Relaxed structures: BiFeO3

A uniaxial stress strained BiFeO3 along [0001]. Positive strain is tensile. The atoms and the rest of the lattice relaxed, so that the only stress is the imposed one.

BiFeO3 (R3c), spin-polarized, not the ground state, relaxed in r2SCAN (VASP):
{"group": "R3c", "cell": {"a": 5.598, "c": 13.977}, "sites": [["Bi", "6a", 0, 0, 0.0001], ["Fe", "6a", 0, 0, 0.2238], ["O", "18b", 0.1027, 0.351, 0.2843]]}

BiFeO3 (R3c), spin-polarized, not the ground state, relaxed in rSCAN (VASP):
{"group": "R3c", "cell": {"a": 5.59, "c": 13.958}, "sites": [["Bi", "6a", 0, 0, 0], ["Fe", "6a", 0, 0, 0.2237], ["O", "18b", 0.1026, 0.3509, 0.2844]]}

BiFeO3 (R3c), +1% uniaxial strain along [0001], spin-polarized, not the ground state, relaxed in r2SCAN (VASP):
{"group": "R3c", "cell": {"a": 5.59, "c": 14.119}, "sites": [["Bi", "6a", 0, 0, 0.4987], ["Fe", "6a", 0, 0, 0.2763], ["O", "18b", 0.0173, 0.4366, 0.0493]]}

BiFeO3 (R3c), +1% uniaxial strain along [0001], spin-polarized, not the ground state, relaxed in PBEsol (VASP) (doubtful):
{"group": "R3c", "cell": {"a": 5.449, "c": 13.513}, "sites": [["Bi", "6a", 0, 0, 0.4915], ["Fe", "6a", 0, 0, 0.2152], ["O", "18b", 0.1119, 0.3451, 0.2901]]}

BiFeO3 (R3c), +1% uniaxial strain along [0001], spin-polarized, not the ground state, relaxed in rSCAN (VASP):
{"group": "R3c", "cell": {"a": 5.583, "c": 14.1}, "sites": [["Bi", "6a", 0, 0, 0.4987], ["Fe", "6a", 0, 0, 0.2763], ["O", "18b", 0.0172, 0.4366, 0.0493]]}

BiFeO3 (R3c), +2% uniaxial strain along [0001], spin-polarized, not the ground state, relaxed in r2SCAN (VASP):
{"group": "R3c", "cell": {"a": 5.584, "c": 14.259}, "sites": [["Bi", "6a", 0, 0, 0.0025], ["Fe", "6a", 0, 0, 0.2235], ["O", "18b", 0.104, 0.3503, 0.2836]]}

BiFeO3 (R3c), +2% uniaxial strain along [0001], spin-polarized, not the ground state, relaxed in PBEsol (VASP) (doubtful):
{"group": "R3c", "cell": {"a": 5.439, "c": 13.646}, "sites": [["Bi", "6a", 0, 0, 0.493], ["Fe", "6a", 0, 0, 0.2148], ["O", "18b", 0.113, 0.3449, 0.2897]]}

BiFeO3 (R3c), +2% uniaxial strain along [0001], spin-polarized, not the ground state, relaxed in rSCAN (VASP):
{"group": "R3c", "cell": {"a": 5.575, "c": 14.239}, "sites": [["Bi", "6a", 0, 0, 0.4976], ["Fe", "6a", 0, 0, 0.2766], ["O", "18b", 0.0168, 0.4372, 0.0496]]}

BiFeO3 (R3c), +3% uniaxial strain along [0001], spin-polarized, not the ground state, relaxed in r2SCAN (VASP):
{"group": "R3c", "cell": {"a": 5.577, "c": 14.399}, "sites": [["Bi", "6a", 0, 0, 0.0037], ["Fe", "6a", 0, 0, 0.2235], ["O", "18b", 0.1045, 0.3499, 0.2833]]}

BiFeO3 (R3c), +3% uniaxial strain along [0001], spin-polarized, not the ground state, relaxed in PBEsol (VASP) (doubtful):
{"group": "R3c", "cell": {"a": 5.43, "c": 13.78}, "sites": [["Bi", "6a", 0, 0, 0.4943], ["Fe", "6a", 0, 0, 0.2145], ["O", "18b", 0.1139, 0.3448, 0.2894]]}

BiFeO3 (R3c), +3% uniaxial strain along [0001], spin-polarized, not the ground state, relaxed in rSCAN (VASP):
{"group": "R3c", "cell": {"a": 5.569, "c": 14.379}, "sites": [["Bi", "6a", 0, 0, 0.4964], ["Fe", "6a", 0, 0, 0.2768], ["O", "18b", 0.0164, 0.4377, 0.05]]}

BiFeO3 (R3c), +3% uniaxial strain along [0001], other dimensions held, spin-polarized, not the ground state, relaxed in r2SCAN (VASP):
{"group": "R3c", "cell": {"a": 5.598, "c": 14.399}, "sites": [["Bi", "6a", 0, 0, 0.4958], ["Fe", "6a", 0, 0, 0.2763], ["O", "18b", 0.0166, 0.4387, 0.0503]]}

BiFeO3 (R3c), +3% uniaxial strain along [0001], other dimensions held, spin-polarized, not the ground state, relaxed in PBEsol (VASP) (doubtful):
{"group": "R3c", "cell": {"a": 5.46, "c": 13.78}, "sites": [["Bi", "6a", 0, 0, 0.495], ["Fe", "6a", 0, 0, 0.2146], ["O", "18b", 0.1135, 0.3452, 0.2891]]}

BiFeO3 (R3c), +3% uniaxial strain along [0001], other dimensions held, spin-polarized, not the ground state, relaxed in rSCAN (VASP):
{"group": "R3c", "cell": {"a": 5.591, "c": 14.379}, "sites": [["Bi", "6a", 0, 0, 0.4958], ["Fe", "6a", 0, 0, 0.2763], ["O", "18b", 0.0165, 0.4385, 0.0503]]}
